Relaxed structures: SrRu2O6

The amount of Al in SrRu2O6 was varied, by putting it in place of one O atom in cells of 27 and 9 atoms. In each cell the atoms and the lattice relaxed.

Al substituting for O in SrRu2O6 (P-31m), 5.56% Al, relaxed in r2SCAN (VASP):
27
Lattice="5.4112 0 5.0453 -2.776 4.4084 5.116 -2.776 -4.4084 5.116" pbc="T T T"
O 0.907 -1.478 3.549
O 0.907 1.478 3.549
O -1.747 -2.67 3.646
O -1.747 2.67 3.646
O 3.215 0 3.812
Sr 5.245 0 5.015
Sr -0.357 0 5.16
O 1.849 0 6.612
O -1.188 -1.769 6.762
O -3.284 0 6.824
O -1.188 1.769 6.762
Ru 2.539 -1.542 7.521
Ru 2.539 1.542 7.521
Ru -0.205 -3.083 7.71
Ru -0.205 3.083 7.71
Ru -2.883 -1.58 7.786
Ru -2.883 1.58 7.786
O 3.043 0 8.645
O 1.049 -1.937 8.666
O 1.049 1.937 8.666
O -2.128 0 9.087
Sr 0.732 0 9.989
Al -2.087 0 10.822
O -1.277 -1.405 11.524
O -1.277 1.405 11.524
O 1.481 -2.694 11.678
O 1.481 2.694 11.678

Al substituting for O in SrRu2O6 (P-31m), 5.56% Al, relaxed in PBEsol (VASP):
27
Lattice="5.3735 0 5 -2.7706 4.3956 5.0849 -2.7706 -4.3956 5.0849" pbc="T T T"
O 0.906 -1.479 3.524
O 0.906 1.479 3.524
O -1.745 -2.682 3.622
O -1.745 2.682 3.622
O 3.21 0 3.774
Sr 5.222 0 4.988
Sr -0.353 0 5.125
O 1.828 0 6.552
O -1.207 -1.757 6.714
O -1.207 1.757 6.714
O -3.294 0 6.751
Ru 2.515 -1.538 7.466
Ru 2.515 1.538 7.466
Ru -0.212 -3.073 7.656
Ru -2.876 -1.563 7.734
Ru -2.876 1.563 7.734
Ru -0.212 3.073 7.656
O 1.022 -1.904 8.607
O 3.032 0 8.567
O 1.022 1.904 8.607
O -2.116 0 9.005
Sr 0.672 0 9.91
Al -2.135 0 10.755
O -1.292 -1.409 11.464
O -1.292 1.409 11.464
O 1.453 -2.698 11.604
O 1.453 2.698 11.604

Al substituting for O in SrRu2O6 (P-31m), 16.7% Al, relaxed in r2SCAN (VASP):
9
Lattice="-0.3142 0 -4.787 -3.094 -4.1572 -0.1672 -3.094 4.1572 -0.1672" pbc="T T T"
Al -3.987 0 -4.962
O -1.615 -1.683 -3.26
O -1.615 1.683 -3.26
Ru -3.416 -1.266 -2.659
Ru -3.416 1.266 -2.659
O -2.385 0 -1.431
O -4.555 -1.322 -1.052
O -4.555 1.322 -1.052
Sr -0.465 0 -0.149

Al substituting for O in SrRu2O6 (P-31m), 16.7% Al, relaxed in PBEsol (VASP):
9
Lattice="-0.3626 0 -4.7534 -3.0751 -4.146 -0.1986 -3.0751 4.146 -0.1986" pbc="T T T"
Al -4.023 0 -4.927
O -1.618 -1.692 -3.257
O -1.618 1.692 -3.257
Ru -3.411 -1.261 -2.669
Ru -3.411 1.261 -2.669
O -2.381 0 -1.467
O -4.555 -1.319 -1.092
O -4.555 1.319 -1.092
Sr -0.481 0 -0.172

Al substituting for O in SrRu2O6 (P-31m), 16.7% Al, relaxed in LDA (SIESTA):
9
Lattice="-0.395 0 -4.7126 -3.0727 -4.0458 -0.2183 -3.0727 4.0458 -0.2183" pbc="T T T"
Al -4.076 0 -4.879
O -1.616 -1.621 -3.249
O -1.616 1.621 -3.249
Ru -3.416 -1.248 -2.664
Ru -3.416 1.248 -2.664
O -2.416 0 -1.455
O -4.559 -1.319 -1.093
O -4.559 1.319 -1.093
Sr -0.488 0 -0.252
